Tetragonal Cd2FeGeO5 from first principles

The starting structure is that of Cd3SiO5 (P4/nmm), with the Cd on one of its sites replaced by Fe, and Si replaced by Ge.

VASP relaxed the atoms and the lattice in PBE+U, with PBE PAW potentials (O, Fe_pv, Ge_d, Cd), a 520 eV cutoff, Gaussian smearing of 0.05 eV, U = 5.3 eV on Fe d and 3×3×5 k-points along the computed cell's own vectors. r2SCAN was run once at that geometry, with no U, from the same starting spins. The spins are collinear and spin–orbit coupling is left out, so no moment has an orbital part. An atom's moment is the part within a sphere round it, so the atoms' moments needn't add up to the cell's. In a test, such moments on V to Ni lay typically 0.2 to 0.4 μB from measured ordered moments. In a test, a search of spin orders like the one below ended with antiparallel spins for three in four known antiferromagnets, and with parallel ones for seven in eight ferromagnets.

Computing times, on virtual CPUs of a shared Intel Xeon server
Method | k-points | Work | Runs | Total CPU time
PBE+U (VASP) | 3×3×5 | 1 cell of 18 atoms, relaxed | 3 | 19 min
r2SCAN (VASP) | 3×3×5 | 1 cell of 18 atoms, fixed geometry | 1 | 16 min
A total includes any relaxation, mostly from another method's geometry, and further runs for band edges, spin states, other properties or references, whose cells and meshes can differ.

A machine-learned potential finds that the relaxed structure, once disturbed, distorts and gains about 5 meV per atom or more. The PBE+U formation energy is against the pure elements, each relaxed by the same method but with no U on Fe. It includes the fitted corrections of Wang et al. (2021) that the Materials Project uses: −0.687 eV for each O and −2.256 eV for each Fe. In a test on known compounds, such values lay typically 0.05 eV per atom from measured enthalpies, and over 0.18 in one case of ten. It doesn't show whether the crystal is stable against other compounds.

Property | Method and value
Net spin moment of the 18-atom cell | PBE+U gives 8.00 μB, r2SCAN gives 8.31 μB
Formation energy | PBE+U gives −1.682 eV/atom
Volume | PBE+U gives 13.54 Å³ per atom

In PBE+U the state given has parallel spins, and a gap at the computed k-points. Its spins started with sizes of 5 μB on Fe. The crystal was first relaxed from a start with parallel spins, and one other pattern of signs was then tried at that geometry. The first state is the one given. The other had antiparallel spins that cancel, and lay within 1 meV per atom of Fe of it, above or below. So small a difference leaves the true order open. The relaxation kept the symmetry of the atoms and their starting spins. Any distortions of under 0.02 Å were then averaged out.

The crystal is tetragonal, P4/nmm (No. 129, origin choice 1), with a = 6.899 Å, c = 5.121 Å. These and the sites are of the conventional cell, and the computed one has 18 atoms.

Element | Site | Position | Spin moment in PBE+U (μB) | Spin moment in r2SCAN (μB)
O | 2c | 0, 1/2, 0.3439 | 0.05 | 0.14
O | 8i | 0.2070, 0, 0.2060 | 0.02 | 0.04
Fe | 2c | 1/2, 0, 0.0387 | 3.73 | 3.70
Ge | 2a | 0, 0, 0 | 0.01 | 0.01
Cd | 4e | 1/4, 1/4, 1/2 | 0.00 | 0.00